Relaxed structures: InN

In InN, one In atom in 16 was replaced by Y, Rh or Er. All runs used one cell of 32 atoms, in which the atoms and the lattice relaxed.

Y substituting for In in InN (F-43m), 1 in 16, relaxed in PBEsol:
{"group": "I-43m", "cell": {"a": 10.003}, "sites": [["In", "6b", 0, 0, 0.5], ["In", "24g", 0.001, 0.2513, 0.7487], ["N", "8c", 0.1285, 0.1285, 0.8715], ["N", "24g", 0.1242, 0.1242, 0.3744], ["Y", "2a", 0, 0, 0]]}

Rh substituting for In in InN (F-43m), 1 in 16, spin-polarized, relaxed in PBEsol:
{"group": "I-43m", "cell": {"a": 9.951}, "sites": [["In", "6b", 0, 0, 0.5], ["In", "24g", 0.0008, 0.249, 0.249], ["N", "8c", 0.1146, 0.1146, 0.8854], ["N", "24g", 0.125, 0.3741, 0.6259], ["Rh", "2a", 0, 0, 0]]}

Er substituting for In in InN (F-43m), 1 in 16, spin-polarized, relaxed in PBEsol:
{"group": "I-43m", "cell": {"a": 9.993}, "sites": [["Er", "2a", 0, 0, 0], ["In", "6b", 0, 0, 0.5], ["In", "24g", 0.0006, 0.2508, 0.7492], ["N", "8c", 0.1272, 0.1272, 0.8728], ["N", "24g", 0.1245, 0.1245, 0.3747]]}
